Tetragonal BeHgZn2Te4 from first principles

This crystal was modelled from BeHgZn2Te4 (Pmm2; itself made from ZnTe by substitution) by rearranging the Zn and Hg atoms into a pattern of space group Fmm2.

How was it computed?
PBEsol: plane-wave DFT (VASP), gave the structure
HSE06@PBE: hybrid DFT (GPAW), at the PBEsol geometry
PET-OMat-S+D3(BJ): machine-learned potential, relaxed for itself

Computing times, on virtual CPUs of a shared server
Method | k-points | One run
PBEsol (VASP) | 4×4×4 | not given
GLLB-SC (GPAW) | 4×4×4 | 5.2 min on 4 CPUs
HSE06@PBE (GPAW) | 2×2×2 | 11 min on 4 CPUs
PET-OMat-S+D3(BJ) | n/a | under 1 s on 1 CPU
One run is the wall time to compute the 16-atom cell from scratch, at fixed geometry with those k-points, plus any analysis of its bands, orbitals and charges, which differs between methods.

Spin-orbit coupling is left out of the properties listed below, though the crystal holds Hg and Te.

What does the calculation predict?
Property | Method and value
Band gap (eV) | PBEsol gives 0.98, HSE06@PBE gives 1.88
Formation energy (eV/atom) | PBEsol gives −0.294, PET-OMat-S+D3(BJ) gives −0.265
Volume per atom (Å³) | PBEsol gives 27.89, PET-OMat-S+D3(BJ) gives 28.03
Bulk modulus (GPa) | PET-OMat-S+D3(BJ) gives 49

In PBEsol the gap is direct in this ordered cell; the valence edge is mainly Te p; the conduction edge is mainly Te s, Hg s and Zn s. Local-orbital PBE in the program SIESTA disagrees on the volume per atom, giving 30.30 Å³.

What is known of its stability?
At 0 K, PET-OMat-S+D3(BJ) finds no imaginary vibration in a supercell of 64 atoms.

Where are the atoms?
data_BeHgZn2Te4
_symmetry_space_group_name_H-M 'I-42m'
_symmetry_Int_Tables_number 121
_cell_length_a 6.047
_cell_length_b 6.047
_cell_length_c 24.412
_cell_angle_alpha 90
_cell_angle_beta 90
_cell_angle_gamma 90
loop_
_atom_site_label
_atom_site_fract_x
_atom_site_fract_y
_atom_site_fract_z
Be1 0 0.5 0.25
Zn1 0 0 0.3719
Hg1 0 0 0.1315
Zn2 0 0.5 0
Te1 0.2647 0.2647 0.1975
Te2 0.2415 0.2415 0.4378